Monoclinic CoIr2Ge4 from first principles

This crystal was built from CoPt2Ge4 (C2/m) by replacing Pt by Ir.

The geometry is from r2SCAN (VASP, 500 eV cutoff) under symmetry constraints. Single-point runs followed with optPBE-vdW (VASP). Values from PBEsol (GPAW) and the machine-learned potential MACE-MPA-0 follow a separate relaxation.

Computing times, on virtual CPUs of a shared AMD EPYC server
Method | k-points | One run
r2SCAN (VASP) | 12×7×12 | not given
r2SCAN (GPAW) | 12×7×12 | 27 min on 8 CPUs
PBEsol (GPAW) | 12×7×12 | 9.9 min on 8 CPUs
optPBE-vdW (VASP) | 12×7×12 | not given
MACE-MPA-0 | n/a | under 1 s on 1 CPU
One run is the wall time to compute the 7-atom cell from scratch, at fixed geometry with those k-points, plus any analysis of its bands, orbitals and charges, which differs between methods.

r2SCAN tends to overstate a metal's moments. optPBE-vdW is a nonlocal van der Waals functional whose exchange was fitted to molecular dimers. The density of states is a broadened average over interpolated bands, and can be 20% or more from the value at the Fermi level itself. The spins were started parallel, and another order may lie lower.

The crystal is monoclinic (C2/m). Its primitive cell in extended XYZ format, in Å:
7
Lattice="0 3.0055 0 -2.778 0 5.645 6.2026 -1.5028 0.135" pbc="T T T"
Co 0 0 0
Ge -0.184 0 2.435
Ge 3.609 1.503 3.345
Ge 4.358 0 0.344
Ge -0.933 1.503 5.436
Ir 2.344 0 1.799
Ir 1.08 1.503 3.981

Property | Method and value
Formation energy (eV/atom) | r2SCAN gives −0.208, PBEsol gives −0.283, MACE-MPA-0 gives −0.216
Spin moment per atom (μB) | r2SCAN gives 0.08, PBEsol gives 0.06, optPBE-vdW gives 0.06
Volume per atom (Å³) | r2SCAN gives 15.19, PBEsol gives 14.93, MACE-MPA-0 gives 15.75
Bulk modulus (GPa) | MACE-MPA-0 gives 132
Density of states at E_F (states/eV per atom) | r2SCAN gives 0.31, PBEsol gives 0.39, optPBE-vdW gives 0.39

It has no band gap in r2SCAN, and the states at the Fermi level are mainly Ir d and Co d.

At 0 K, MACE-MPA-0 finds no imaginary vibration in a supercell of 14 atoms.